Relaxed structures: Sr3CaZn2

One point defect at a time was put into Sr3CaZn2: Ca vacancy; Sr vacancy (14-fold site); N interstitial. The perfect cell has 24 atoms. Its lattice was held, and the atoms relaxed.

Sr3CaZn2 (P4/mmm), relaxed in PBEsol:
{"group": "P4/mmm", "cell": {"a": 3.861, "c": 13.57}, "sites": [["Ca", "1d", 0.5, 0.5, 0.5], ["Sr", "1a", 0, 0, 0], ["Sr", "2g", 0, 0, 0.2777], ["Zn", "2h", 0.5, 0.5, 0.1441]]}

Sr3CaZn2 (P4/mmm), relaxed in r2SCAN+SOC:
{"group": "P4/mmm", "cell": {"a": 3.928, "c": 13.889}, "sites": [["Ca", "1d", 0.5, 0.5, 0.5], ["Sr", "1a", 0, 0, 0], ["Sr", "2g", 0, 0, 0.2748], ["Zn", "2h", 0.5, 0.5, 0.1434]]}

A neutral Ca vacancy in Sr3CaZn2 (P4/mmm), 24-atom cell, relaxed in r2SCAN:
{"group": "I4/mmm", "cell": {"a": 7.856, "c": 27.777}, "sites": [["Ca", "2a", 0, 0, 0], ["Ca", "4c", 0, 0.5, 0], ["Sr", "8f", 0.25, 0.25, 0.25], ["Sr", "16m", 0.2494, 0.2494, 0.1122], ["Zn", "4e", 0, 0, 0.1787], ["Zn", "4e", 0, 0, 0.3213], ["Zn", "8g", 0, 0.5, 0.1773]]}

A neutral Ca vacancy in Sr3CaZn2 (P4/mmm), 24-atom cell, relaxed in PBEsol:
{"group": "I4/mmm", "cell": {"a": 7.722, "c": 27.139}, "sites": [["Ca", "2a", 0, 0, 0], ["Ca", "4c", 0, 0.5, 0], ["Sr", "8f", 0.25, 0.25, 0.25], ["Sr", "16m", 0.2499, 0.2499, 0.1107], ["Zn", "4e", 0, 0, 0.1776], ["Zn", "4e", 0, 0, 0.3214], ["Zn", "8g", 0, 0.5, 0.177]]}

A neutral Ca vacancy in Sr3CaZn2 (P4/mmm), 24-atom cell, relaxed in r2SCAN+SOC:
{"group": "I4/mmm", "cell": {"a": 7.856, "c": 27.777}, "sites": [["Ca", "2a", 0, 0, 0], ["Ca", "4c", 0, 0.5, 0], ["Sr", "8f", 0.25, 0.25, 0.25], ["Sr", "16m", 0.2494, 0.2494, 0.1122], ["Zn", "4e", 0, 0, 0.1787], ["Zn", "4e", 0, 0, 0.3213], ["Zn", "8g", 0, 0.5, 0.1773]]}

A neutral Sr vacancy (14-fold site) in Sr3CaZn2 (P4/mmm), 24-atom cell, relaxed in r2SCAN:
{"group": "I4/mmm", "cell": {"a": 7.856, "c": 27.777}, "sites": [["Ca", "8f", 0.25, 0.25, 0.25], ["Sr", "2b", 0, 0, 0.5], ["Sr", "4c", 0, 0.5, 0], ["Sr", "4e", 0, 0, 0.1204], ["Sr", "4e", 0, 0, 0.3593], ["Sr", "8g", 0, 0.5, 0.1392], ["Zn", "16m", 0.2311, 0.2311, 0.4267]]}

A neutral Sr vacancy (14-fold site) in Sr3CaZn2 (P4/mmm), 24-atom cell, relaxed in PBEsol:
{"group": "I4/mmm", "cell": {"a": 7.722, "c": 27.139}, "sites": [["Ca", "8f", 0.25, 0.25, 0.25], ["Sr", "2b", 0, 0, 0.5], ["Sr", "4c", 0, 0.5, 0], ["Sr", "4e", 0, 0, 0.1258], ["Sr", "4e", 0, 0, 0.3592], ["Sr", "8g", 0, 0.5, 0.1401], ["Zn", "16m", 0.2364, 0.2364, 0.4274]]}

A neutral Sr vacancy (14-fold site) in Sr3CaZn2 (P4/mmm), 24-atom cell, relaxed in r2SCAN+SOC:
{"group": "I4/mmm", "cell": {"a": 7.856, "c": 27.777}, "sites": [["Ca", "8f", 0.25, 0.25, 0.25], ["Sr", "2b", 0, 0, 0.5], ["Sr", "4c", 0, 0.5, 0], ["Sr", "4e", 0, 0, 0.1203], ["Sr", "4e", 0, 0, 0.3592], ["Sr", "8g", 0, 0.5, 0.1392], ["Zn", "16m", 0.2309, 0.2309, 0.4267]]}

A neutral N interstitial in Sr3CaZn2 (P4/mmm), 24-atom cell, relaxed in r2SCAN:
{"group": "I4mm", "cell": {"a": 7.856, "c": 27.777}, "sites": [["Ca", "8c", 0.2163, 0.2163, 0.7493], ["N", "2a", 0, 0, 0.7468], ["Sr", "2a", 0, 0, 0], ["Sr", "2a", 0, 0, 0.1411], ["Sr", "2a", 0, 0, 0.3582], ["Sr", "2a", 0, 0, 0.4997], ["Sr", "2a", 0, 0, 0.6433], ["Sr", "2a", 0, 0, 0.8578], ["Sr", "4b", 0, 0.5, 0.1357], ["Sr", "4b", 0, 0.5, 0.3634], ["Sr", "4b", 0, 0.5, 0.4996], ["Zn", "8c", 0.2494, 0.2494, 0.5731], ["Zn", "8c", 0.2499, 0.2499, 0.9264]]}

A neutral N interstitial in Sr3CaZn2 (P4/mmm), 24-atom cell, relaxed in PBEsol:
{"group": "I4mm", "cell": {"a": 7.722, "c": 27.139}, "sites": [["Ca", "8c", 0.2182, 0.2182, 0.7494], ["N", "2a", 0, 0, 0.7477], ["Sr", "2a", 0, 0, 0.142], ["Sr", "2a", 0, 0, 0.3573], ["Sr", "2a", 0, 0, 0.4996], ["Sr", "2a", 0, 0, 0.6433], ["Sr", "2a", 0, 0, 0.857], ["Sr", "2a", 0, 0, 0.9999], ["Sr", "4b", 0, 0.5, 0.137], ["Sr", "4b", 0, 0.5, 0.3622], ["Sr", "4b", 0, 0.5, 0.4996], ["Zn", "8c", 0.2498, 0.2498, 0.4261], ["Zn", "8c", 0.25, 0.25, 0.5733]]}

A neutral N interstitial in Sr3CaZn2 (P4/mmm), 24-atom cell, relaxed in r2SCAN+SOC:
{"group": "I4mm", "cell": {"a": 7.856, "c": 27.777}, "sites": [["Ca", "8c", 0.2163, 0.2163, 0.7492], ["N", "2a", 0, 0, 0.7462], ["Sr", "2a", 0, 0, 0.0001], ["Sr", "2a", 0, 0, 0.1411], ["Sr", "2a", 0, 0, 0.3582], ["Sr", "2a", 0, 0, 0.4998], ["Sr", "2a", 0, 0, 0.6434], ["Sr", "2a", 0, 0, 0.8581], ["Sr", "4b", 0, 0.5, 0.1357], ["Sr", "4b", 0, 0.5, 0.3634], ["Sr", "4b", 0, 0.5, 0.4996], ["Zn", "8c", 0.2494, 0.2494, 0.5731], ["Zn", "8c", 0.25, 0.25, 0.9265]]}
